Relaxed structures from a DFT study of Al on Hf's site in HfSiO4 (I41/amd)

They can include metastable forms and reference structures, such as a clean host or a free molecule. Learned potentials proposed many of the starting structures, and made any amorphous part.

A periodic cell (AlHf15O64Si16, charge +1), relaxed in HSE06:
96
Lattice="6.5812 -6.5812 5.9708 6.5812 6.5812 5.9708 -6.5812 -6.5812 5.9708" pbc="T T T"
O -1.203 -1.664 2.667
O 1.223 -1.645 2.684
Si -0.001 -1.65 3.746
Hf 3.287 1.625 3.746
O 3.368 -2.845 4.158
O 3.34 -0.435 4.178
O -0.024 -0.452 4.838
O -0.019 -2.842 4.853
Hf -0.002 -4.941 5.22
Si 3.424 -1.648 5.255
O 2.074 -4.883 5.634
O 4.499 -4.934 5.63
O 2.09 1.634 5.647
O 4.519 1.626 5.641
O -4.508 -4.901 5.656
O -2.084 -4.903 5.652
O 2.174 -1.657 6.318
O 4.655 -1.622 6.32
Si -3.296 -4.908 6.734
Si 3.293 -4.911 6.707
Hf 0.126 -1.656 6.71
Si 3.308 1.633 6.723
Hf 6.612 4.955 6.752
O 0.036 -6.14 7.115
O 6.586 -6.083 7.144
O 6.566 -3.583 7.134
Al 6.357 -1.663 7.114
O 6.507 0.334 7.115
O 6.59 2.808 7.127
O -0.025 -3.713 7.16
O -3.287 -6.136 7.805
O 3.292 -6.131 7.768
O -3.31 -3.713 7.841
O 3.314 -3.701 7.795
O 3.309 0.42 7.801
O 3.321 2.85 7.793
Hf -3.27 -8.215 8.234
Hf 3.313 -8.221 8.165
Si 0.014 -4.949 8.216
Si 6.587 -4.832 8.19
Hf 3.32 -1.633 8.249
Si 6.561 1.564 8.192
O 1.234 -8.321 8.528
O 7.798 -1.643 8.538
O -1.182 -8.093 8.648
O 1.244 -1.655 8.625
O -1.163 -1.647 8.588
O 5.386 -1.646 8.705
O -1.173 -5.03 9.33
O 1.226 -4.914 9.292
O 5.382 -4.882 9.288
O 7.794 -4.904 9.288
O 5.363 1.625 9.296
O 7.778 1.618 9.276
Si 0.056 -8.413 9.614
Hf 3.309 -4.901 9.686
Si 0.029 -1.654 9.704
Si 6.656 -1.647 9.717
Hf 3.274 1.648 9.709
Hf 9.872 1.663 9.705
O 3.246 -6.979 10.035
O 3.127 -9.415 10.098
O 3.296 -2.842 10.14
O 3.295 -0.424 10.143
O 9.933 -2.86 10.157
O 9.899 -0.434 10.152
O -0.098 -9.635 10.558
O 0.506 -7.182 10.747
O 0.012 -2.87 10.784
O 6.656 -2.853 10.792
O 0.021 -0.466 10.801
O 6.65 -0.435 10.781
Si 3.009 -8.156 11.083
Hf -0.013 -11.535 11.188
Hf 0.021 -4.893 11.224
Hf 6.584 -4.936 11.192
Si 3.306 -1.634 11.222
Si 9.919 -1.643 11.226
O 4.502 -4.964 11.616
O 2.083 -4.941 11.623
O 1.357 -7.87 11.698
O 3.964 -8.223 12.341
O 2.095 -1.643 12.302
O 4.526 -1.64 12.288
O 8.696 -1.644 12.266
O 11.128 -1.641 12.293
Si 3.295 -4.948 12.705
Hf 6.608 -1.644 12.667
O 6.595 -6.183 13.076
O 6.546 -3.746 13.118
O 3.228 -6.155 13.791
O 3.316 -3.721 13.774
Si 6.572 -4.985 14.176
Hf 3.346 -8.217 14.321
O 5.343 -5.073 15.222
O 7.8 -5.02 15.232

A periodic cell (AlHf15O64Si16, charge -1), relaxed in HSE06:
96
Lattice="6.5812 -6.5812 5.9708 6.5812 6.5812 5.9708 -6.5812 -6.5812 5.9708" pbc="T T T"
O -1.214 -1.65 2.66
O 1.214 -1.65 2.66
Si 0 -1.649 3.733
Hf 3.294 1.641 3.734
O 3.34 -2.858 4.168
O 3.342 -0.44 4.168
O 0 -2.861 4.81
O 0 -0.44 4.813
Hf -0.001 -4.945 5.227
Si 3.405 -1.649 5.265
O -4.5 -4.945 5.643
O -2.077 -4.937 5.649
O 2.078 -4.937 5.648
O 4.5 -4.946 5.642
O 2.079 1.637 5.648
O 4.5 1.646 5.642
O 2.145 -1.648 6.308
O 4.623 -1.646 6.343
Si -3.294 -4.94 6.723
Si 3.294 -4.94 6.723
Hf 0 -1.65 6.716
Si 3.295 1.641 6.723
Hf 6.583 4.935 6.717
Al 6.584 -1.651 7.003
O 0.001 -6.14 7.146
O 6.581 -6.093 7.138
O 0 -3.719 7.12
O 6.581 -3.613 7.141
O 6.581 0.31 7.139
O 6.58 2.792 7.138
O -3.293 -6.154 7.802
O 3.293 -6.153 7.802
O -3.301 -3.729 7.799
O 3.301 -3.73 7.799
O 3.3 0.433 7.801
O 3.296 2.854 7.803
Hf -3.273 -8.231 8.228
Hf 3.272 -8.23 8.231
Si 0 -4.92 8.214
Si 6.582 -4.854 8.195
Hf 3.326 -1.65 8.204
Si 6.582 1.552 8.194
O -1.211 -8.235 8.601
O 1.211 -8.235 8.601
O -1.213 -1.65 8.622
O 1.213 -1.65 8.622
O 5.376 -1.648 8.667
O 7.786 -1.648 8.666
O -1.223 -4.888 9.273
O 1.223 -4.888 9.272
O 5.372 -4.904 9.289
O 7.791 -4.904 9.29
O 5.372 1.603 9.288
O 7.79 1.603 9.289
Si 0 -8.23 9.709
Hf 3.287 -4.939 9.71
Si 0 -1.648 9.71
Si 6.581 -1.649 9.739
Hf 3.285 1.642 9.713
Hf 9.878 1.643 9.708
O 3.242 -9.439 10.139
O 3.24 -7.021 10.138
O 3.29 -2.862 10.126
O 9.873 -2.862 10.126
O 3.289 -0.435 10.126
O 9.874 -0.436 10.125
O 0 -6.945 10.648
O 0 -9.503 10.664
O -0.001 -2.861 10.794
O 6.582 -2.86 10.814
O -0.001 -0.434 10.792
O 6.582 -0.439 10.816
Hf 0.001 -11.455 11.199
Si 3.177 -8.23 11.235
Hf 0.002 -5.002 11.193
Hf 6.58 -4.936 11.195
Si 3.285 -1.649 11.2
Si 9.878 -1.649 11.2
O 2.081 -4.935 11.614
O 4.503 -4.944 11.62
O 1.958 -8.228 12.313
O 4.437 -8.23 12.278
O 2.077 -1.649 12.282
O 4.498 -1.649 12.274
O 8.665 -1.649 12.275
O 11.086 -1.649 12.282
Si 3.287 -4.94 12.695
Hf 6.581 -1.651 12.72
O 6.582 -6.162 13.093
O 6.582 -3.742 13.111
O 3.281 -6.149 13.771
O 3.286 -3.727 13.773
Hf 3.254 -8.231 14.172
Si 6.581 -4.958 14.184
O 5.361 -4.983 15.245
O 7.802 -4.983 15.245

A periodic cell (AlHf15O64Si16, net moment 1 μB), relaxed in HSE06:
96
Lattice="6.5812 -6.5812 5.9708 6.5812 6.5812 5.9708 -6.5812 -6.5812 5.9708" pbc="T T T"
O -1.212 -1.654 2.657
O 1.207 -1.652 2.657
Si -0.003 -1.641 3.737
Hf 3.294 1.645 3.731
O 3.346 -2.851 4.16
O 3.337 -0.437 4.157
O -0.001 -2.847 4.82
O -0.002 -0.423 4.804
Hf 0 -4.929 5.23
Si 3.399 -1.642 5.26
O 4.507 -4.955 5.638
O -4.504 -4.939 5.643
O -2.078 -4.932 5.642
O 2.082 -4.931 5.64
O 2.079 1.637 5.636
O 4.507 1.643 5.641
O 2.141 -1.639 6.305
O 4.623 -1.647 6.335
Si -3.29 -4.936 6.72
Si 3.297 -4.94 6.718
Hf -0.001 -1.643 6.713
Si 3.295 1.643 6.716
Hf 6.58 4.906 6.729
O 0.004 -6.137 7.131
O 6.585 -6.088 7.134
O 0.002 -3.716 7.135
O 6.586 -3.597 7.066
Al 6.572 -1.574 7.056
O 6.583 0.336 7.145
O 6.585 2.8 7.129
O -3.3 -6.152 7.795
O 3.301 -6.152 7.797
O -3.284 -3.728 7.798
O 3.292 -3.729 7.792
O 3.302 0.436 7.796
O 3.288 2.858 7.795
Hf -3.305 -8.224 8.213
Hf 3.293 -8.227 8.218
Si 0.004 -4.929 8.213
Si 6.585 -4.817 8.168
Hf 3.32 -1.648 8.198
Si 6.584 1.575 8.201
O -1.219 -8.193 8.575
O 1.213 -8.202 8.588
O -1.213 -1.655 8.616
O 1.212 -1.652 8.615
O 5.383 -1.639 8.655
O 7.786 -1.633 8.656
O -1.209 -4.947 9.288
O 1.216 -4.943 9.289
O 5.377 -4.871 9.262
O 7.793 -4.872 9.264
O 5.377 1.626 9.289
O 7.794 1.626 9.287
Si -0.01 -8.155 9.633
Hf 3.295 -4.936 9.701
Si 0 -1.681 9.696
Si 6.584 -1.637 9.733
Hf 3.302 1.643 9.705
Hf 9.86 1.651 9.709
O 3.225 -9.435 10.128
O 3.249 -7.018 10.13
O 3.281 -2.861 10.117
O 9.88 -2.858 10.118
O 3.286 -0.432 10.12
O 9.888 -0.429 10.119
O -0.124 -9.565 10.508
O 0.007 -7.053 10.757
O 0.003 -2.884 10.786
O 6.585 -2.85 10.803
O -0.007 -0.467 10.787
O 6.583 -0.423 10.801
Hf 0.011 -11.593 11.216
Si 3.176 -8.226 11.227
Hf 0.005 -4.992 11.205
Hf 6.584 -4.926 11.176
Si 3.282 -1.648 11.192
Si 9.885 -1.644 11.193
O 2.083 -4.943 11.618
O 4.511 -4.932 11.606
O 1.943 -8.242 12.291
O 4.431 -8.225 12.277
O 2.068 -1.646 12.273
O 4.495 -1.649 12.266
O 8.67 -1.641 12.267
O 11.095 -1.649 12.275
Si 3.299 -4.934 12.689
Hf 6.584 -1.635 12.665
O 6.57 -6.149 13.101
O 6.603 -3.72 13.11
O 3.307 -6.14 13.774
O 3.296 -3.72 13.769
Hf 3.261 -8.231 14.168
Si 6.608 -4.938 14.174
O 7.811 -4.987 15.256
O 5.393 -4.904 15.266

A periodic cell (AlHf15O64Si16, charge +1), relaxed in DD-RSH-CAM:
96
Lattice="6.5812 -6.5812 5.9708 6.5812 6.5812 5.9708 -6.5812 -6.5812 5.9708" pbc="T T T"
O -1.196 -1.658 2.672
O 1.215 -1.641 2.685
Si -0.001 -1.649 3.749
Hf 3.296 1.627 3.744
O 3.371 -2.838 4.162
O 3.353 -0.444 4.18
O -0.013 -0.459 4.84
O -0.009 -2.833 4.853
Hf -0.002 -4.94 5.223
Si 3.437 -1.648 5.254
O 2.087 -4.886 5.636
O 4.495 -4.931 5.63
O 2.102 1.628 5.646
O 4.516 1.628 5.643
O -4.498 -4.901 5.661
O -2.09 -4.9 5.656
O 2.198 -1.655 6.32
O 4.655 -1.626 6.325
Si -3.293 -4.91 6.739
Si 3.297 -4.911 6.707
Hf 0.161 -1.658 6.712
Si 3.312 1.631 6.722
Hf 6.612 4.958 6.753
O 0.034 -6.131 7.12
O 6.587 -6.07 7.143
O 6.561 -3.588 7.148
Al 6.353 -1.662 7.128
O 6.508 0.345 7.122
O 6.592 2.802 7.129
O -0.007 -3.719 7.162
O -3.288 -6.134 7.804
O 3.3 -6.122 7.765
O -3.306 -3.727 7.849
O 3.317 -3.708 7.794
O 3.313 0.426 7.799
O 3.321 2.84 7.789
Hf -3.269 -8.217 8.23
Hf 3.309 -8.223 8.162
Si 0.019 -4.947 8.218
Si 6.588 -4.832 8.197
Si 6.563 1.567 8.196
Hf 3.328 -1.631 8.258
O 1.225 -8.32 8.518
O -1.178 -8.113 8.637
O 1.243 -1.652 8.631
O -1.155 -1.647 8.585
O 7.789 -1.641 8.551
O 5.394 -1.643 8.711
O -1.162 -5.018 9.328
O 1.223 -4.912 9.292
O 5.388 -4.887 9.291
O 7.789 -4.904 9.291
O 5.371 1.63 9.296
O 7.771 1.621 9.279
Si 0.053 -8.42 9.6
Hf 3.306 -4.902 9.688
Si 0.028 -1.652 9.703
Si 6.655 -1.644 9.724
Hf 3.277 1.649 9.71
Hf 9.875 1.662 9.699
O 3.224 -6.983 10.024
O 3.112 -9.408 10.085
O 3.295 -2.836 10.142
O 3.294 -0.431 10.145
O 9.933 -2.852 10.164
O 9.906 -0.441 10.159
O -0.089 -9.641 10.536
O 0.482 -7.197 10.728
O 0.013 -2.859 10.781
O 6.653 -2.846 10.793
O 0.018 -0.469 10.796
O 6.647 -0.441 10.786
Si 2.964 -8.154 11.062
Hf -0.009 -11.528 11.184
Hf 0.022 -4.886 11.224
Hf 6.585 -4.937 11.197
Si 3.303 -1.634 11.22
Si 9.92 -1.643 11.231
O 4.494 -4.967 11.619
O 2.089 -4.945 11.628
O 1.331 -7.868 11.67
O 3.873 -8.224 12.339
O 2.099 -1.641 12.297
O 4.516 -1.641 12.283
O 8.702 -1.642 12.267
O 11.123 -1.641 12.293
Si 3.295 -4.949 12.707
Hf 6.603 -1.643 12.667
O 6.604 -6.183 13.08
O 6.553 -3.76 13.114
O 3.237 -6.143 13.797
O 3.314 -3.726 13.771
Si 6.576 -4.988 14.174
Hf 3.34 -8.219 14.326
O 5.355 -5.073 15.217
O 7.797 -5.028 15.228

A periodic cell (AlHf15O64Si16, charge -1), relaxed in DD-RSH-CAM:
96
Lattice="6.5812 -6.5812 5.9708 6.5812 6.5812 5.9708 -6.5812 -6.5812 5.9708" pbc="T T T"
O -1.206 -1.649 2.66
O 1.206 -1.649 2.66
Si 0 -1.65 3.732
Hf 3.297 1.644 3.741
O 3.344 -2.85 4.168
O 3.345 -0.448 4.167
O 0 -2.852 4.81
O 0 -0.448 4.811
Hf 0.001 -4.944 5.224
Si 3.404 -1.648 5.263
O -4.492 -4.941 5.644
O -2.086 -4.936 5.65
O 4.493 -4.941 5.645
O 4.493 1.642 5.645
O 2.086 -4.936 5.651
O 2.086 1.638 5.651
O 2.156 -1.649 6.308
O 4.61 -1.648 6.345
Si -3.294 -4.939 6.723
Si 3.294 -4.939 6.724
Hf 0.001 -1.649 6.72
Si 3.295 1.641 6.723
Hf 6.58 4.932 6.711
Al 6.583 -1.652 7.031
O 0 -6.131 7.145
O 6.582 -6.077 7.137
O 0 -3.726 7.122
O 6.582 -3.614 7.15
O 6.582 2.776 7.138
O 6.582 0.309 7.151
O -3.293 -6.144 7.801
O 3.293 -6.145 7.801
O -3.3 -3.738 7.798
O 3.3 -3.737 7.798
O 3.298 0.44 7.798
O 3.293 2.847 7.8
Hf -3.273 -8.231 8.226
Hf 3.274 -8.231 8.224
Si 0 -4.921 8.214
Si 6.581 -4.853 8.197
Hf 3.329 -1.648 8.2
Si 6.581 1.551 8.197
O -1.2 -8.233 8.596
O 1.201 -8.233 8.596
O -1.204 -1.65 8.622
O 1.205 -1.65 8.622
O 5.386 -1.648 8.669
O 7.776 -1.648 8.668
O -1.214 -4.898 9.272
O 1.214 -4.898 9.272
O 5.379 -4.901 9.289
O 7.784 -4.901 9.288
O 5.379 1.601 9.289
O 7.784 1.601 9.288
Si 0 -8.23 9.706
Hf 3.285 -4.937 9.709
Si 0 -1.648 9.709
Si 6.581 -1.648 9.742
Hf 3.286 1.64 9.707
Hf 9.877 1.64 9.71
O 3.237 -9.431 10.139
O 3.237 -7.029 10.138
O 3.291 -2.855 10.127
O 9.871 -2.855 10.127
O 3.29 -0.443 10.128
O 9.872 -0.443 10.128
O 0 -6.954 10.646
O 0 -9.498 10.657
O 0 -2.853 10.79
O 6.581 -2.855 10.811
O 0.001 -0.443 10.79
O 6.581 -0.443 10.813
Hf -0.001 -11.448 11.196
Si 3.178 -8.23 11.234
Hf -0.001 -5.011 11.197
Hf 6.582 -4.936 11.197
Si 3.285 -1.649 11.2
Si 9.878 -1.649 11.199
O 2.088 -4.939 11.615
O 4.496 -4.943 11.621
O 1.971 -8.229 12.316
O 4.425 -8.23 12.28
O 2.083 -1.649 12.278
O 4.49 -1.649 12.273
O 8.673 -1.649 12.272
O 11.079 -1.649 12.278
Si 3.287 -4.94 12.694
Hf 6.582 -1.65 12.71
O 6.581 -6.154 13.096
O 6.581 -3.75 13.113
O 3.283 -6.141 13.769
O 3.288 -3.735 13.771
Hf 3.253 -8.229 14.173
Si 6.582 -4.957 14.185
O 5.367 -4.975 15.243
O 7.796 -4.975 15.244

A periodic cell (AlHf15O64Si16, net moment 1 μB), relaxed in DD-RSH-CAM:
96
Lattice="6.5812 -6.5812 5.9708 6.5812 6.5812 5.9708 -6.5812 -6.5812 5.9708" pbc="T T T"
O -1.201 -1.657 2.656
O 1.2 -1.656 2.657
Si -0.001 -1.642 3.737
Hf 3.292 1.645 3.73
O 3.35 -2.844 4.161
O 3.338 -0.446 4.159
O 0 -2.841 4.818
O -0.001 -0.433 4.803
Hf 0.001 -4.929 5.228
Si 3.401 -1.643 5.258
O 4.502 -4.959 5.641
O -4.499 -4.945 5.644
O -2.088 -4.932 5.643
O 2.092 -4.931 5.642
O 2.087 1.639 5.638
O 4.499 1.644 5.643
O 2.151 -1.642 6.303
O 4.607 -1.645 6.342
Si -3.293 -4.939 6.719
Si 3.298 -4.942 6.718
Hf -0.001 -1.642 6.716
Si 3.294 1.644 6.716
Hf 6.581 4.897 6.725
O 0.004 -6.127 7.133
O 6.585 -6.081 7.13
O 0.002 -3.721 7.131
O 6.585 -3.604 7.079
Al 6.572 -1.571 7.099
O 6.584 2.785 7.133
O 6.582 0.332 7.159
O -3.3 -6.145 7.793
O 3.301 -6.146 7.796
O -3.286 -3.737 7.793
O 3.292 -3.738 7.79
O 3.299 0.445 7.794
O 3.29 2.851 7.793
Hf -3.298 -8.224 8.211
Hf 3.293 -8.225 8.214
Si 0.003 -4.923 8.21
Si 6.584 -4.822 8.17
Hf 3.318 -1.648 8.196
Si 6.585 1.57 8.206
O -1.206 -8.185 8.574
O 1.203 -8.186 8.584
O -1.204 -1.656 8.617
O 1.203 -1.654 8.616
O 5.396 -1.637 8.658
O 7.771 -1.633 8.657
O -1.204 -4.94 9.281
O 1.209 -4.936 9.281
O 5.384 -4.876 9.262
O 7.783 -4.876 9.264
O 5.383 1.623 9.289
O 7.787 1.623 9.288
Si -0.007 -8.111 9.623
Hf 3.294 -4.936 9.701
Si 0.001 -1.681 9.694
Si 6.584 -1.639 9.741
Hf 3.295 1.641 9.703
Hf 9.87 1.647 9.707
O 3.225 -9.428 10.128
O 3.248 -7.027 10.13
O 3.285 -2.854 10.118
O 9.877 -2.852 10.118
O 3.285 -0.44 10.121
O 9.886 -0.439 10.119
O -0.107 -9.54 10.503
O 0.011 -7.025 10.74
O 0.002 -2.875 10.784
O 6.584 -2.844 10.805
O -0.004 -0.474 10.786
O 6.583 -0.434 10.805
Hf 0.006 -11.598 11.217
Si 3.178 -8.227 11.226
Hf 0.005 -4.992 11.204
Hf 6.584 -4.93 11.179
Si 3.28 -1.648 11.19
Si 9.886 -1.646 11.19
O 2.089 -4.941 11.618
O 4.501 -4.934 11.609
O 1.961 -8.24 12.297
O 4.424 -8.226 12.275
O 11.09 -1.651 12.271
O 2.074 -1.65 12.27
O 4.487 -1.649 12.26
O 8.679 -1.644 12.261
Si 3.296 -4.935 12.688
Hf 6.584 -1.64 12.663
O 6.573 -6.144 13.1
O 6.596 -3.731 13.111
O 3.302 -6.134 13.769
O 3.296 -3.728 13.767
Hf 3.263 -8.231 14.166
Si 6.597 -4.942 14.176
O 7.796 -4.981 15.256
O 5.396 -4.92 15.265
